Computed properties of ZrTa2MoSi2 (Cm)

The starting structure is that of Ta2Si (I4/mcm), with 1/4 of the Ta replaced by Mo and 1/4 of the Ta replaced by Zr in one ordered arrangement.

The geometry is from r2SCAN (our DFT code, 500 eV cutoff) under symmetry constraints. Values from PBEsol (our DFT code) follow a separate relaxation.

Computing times, on virtual CPUs of a shared AMD EPYC server
Method | k-points | One run
r2SCAN (our DFT code) | 9×9×8 | 2.4 min on 1 CPU
PBEsol (our DFT code) | 9×9×8 | 86 s on 1 CPU
mBEEF (VASP) | 9×9×8 | not given
r2SCAN+SOC (our DFT code) | 9×9×8 | 3.3 min on 2 CPUs
HSEsol (our DFT code) | 7×7×7 | 92 s on 4 CPUs
HSE06 (our DFT code) | 7×7×7 | 63 s on 4 CPUs
PBEsol+DMFT (w2dynamics) | 8×8×8 | not given
One run is the wall time to compute the 6-atom cell from scratch, at fixed geometry with those k-points, plus any analysis of its bands, orbitals and charges, which differs between methods. DMFT's k-points and times are for primitive cells, which can have fewer atoms, and one run covers its bands and all the iterations of its loop.

The plasma energy is the unscreened one, from the bands' slopes on the Fermi surface, which was sampled on a fine grid of its own, and not on the k-mesh. It is not the plasmon's energy, which is shifted by transitions between bands. Among metals that have been measured, Drude fits to optical data mostly come within 10% of such values for simple and noble metals. They are up to about 40% lower for transition metals and their compounds, and lower still for strongly correlated ones. The mean over directions is a root mean square. Spin-orbit coupling can matter with Ta: in tests on metals with 5d elements, it lowered the plasma energy by 5% typically and 17% at most. The resistivity is only the part that phonons cause in a perfect, ordered crystal, by the Boltzmann equation with harmonic phonons and no thermal expansion. In tests, half of 74 compounds measured 1.1 to 2 times r2SCAN's value, or 1.2 to 2.1 times PBEsol's, in part from their defects. A quarter measured more, carbides often several times as much, and a few about a third less than was computed. Spin-orbit coupling is left out, and can matter with Ta: in tests with Ta, W, Re, Ir and Pt, leaving it out put the resistivity 4 to 36% low. The mean over directions is the inverse of the mean conductivity, and is near a polycrystal's value.

The crystal is monoclinic (Cm). Its primitive cell in POSCAR format:
ZrTa2MoSi2
1.0
4.4341 -2.5497 -0.0121
4.4341 2.5497 -0.0121
-4.4463 0 4.3346
Si Zr Mo Ta
2 1 1 2
Direct
0.2435 0.7456 0.9941
0.7456 0.2435 0.9941
0.3403 0.3403 0.1827
0.1648 0.1648 0.4948
0.6643 0.6643 0.8366
0.8413 0.8413 0.4976

Formation energy (eV/atom): r2SCAN gives −0.548, PBEsol gives −0.570
Volume per atom (Å³): r2SCAN gives 16.29, PBEsol gives 16.03
Resistivity from phonons at 300 K (mean over directions), in μΩ cm: r2SCAN gives 50.9, PBEsol gives 51.6
Drude plasma energy (mean over directions), in eV: r2SCAN gives 2.89, PBEsol gives 2.78

It has no band gap in r2SCAN, and the states at the Fermi level are mainly Ta d and Mo d. It has none in HSEsol or HSE06 either. Dynamical mean-field theory (PBEsol+DMFT in w2dynamics; U = 3.2 eV and J = 0.53 eV on Mo d) describes the paramagnet at 600 K. Such results depend on U and J. The paramagnet is a Fermi liquid. It has a mass enhancement of 1.0 and no large unscreened d moment.

At 0 K, r2SCAN finds no imaginary vibration in a supercell of 48 atoms.